Computed properties of Na2H2PCl (Amm2)

Na2H2PCl was derived from Li2H2PCl (Amm2; itself made from NaOH by substitution) by replacing Li by Na.

The geometry is from PBE+D3(BJ) (VASP, 520 eV cutoff) under symmetry constraints. Single-point runs followed with LDA (GPAW).

Computing times, on virtual CPUs of a shared server
Method | k-points | One run
PBE+D3(BJ) (VASP) | 11×11×11 | not given
LDA (GPAW) | 11×11×11 | 3.8 min on 2 CPUs
One run is the wall time to compute the 6-atom cell from scratch, at fixed geometry with those k-points, plus any analysis of its bands, orbitals and charges, which differs between methods.

A machine-learned potential finds that this structure, once disturbed, distorts and gains at least 129 meV per atom. The formation energy's elemental references include orthorhombic P.

The crystal is orthorhombic (Amm2). Its primitive cell in extended XYZ format, in Å:
6
Lattice="3.5352 0 0 0 2.2036 6.7299 0 -2.2036 6.7299" pbc="T T T"
H 0 0 0.061
H 1.768 0 12.17
Na 0 0 8.901
Na 1.768 0 4.919
P 0 0 12.1
Cl 1.768 0 2.228

Band gap (eV): PBE+D3(BJ) gives 0.12, LDA gives 0.00
Formation energy (eV/atom): PBE+D3(BJ) gives −0.631
Volume per atom (Å³): PBE+D3(BJ) gives 17.48

The PBE+D3(BJ) gap is so narrow that the bands may be crossed or inverted.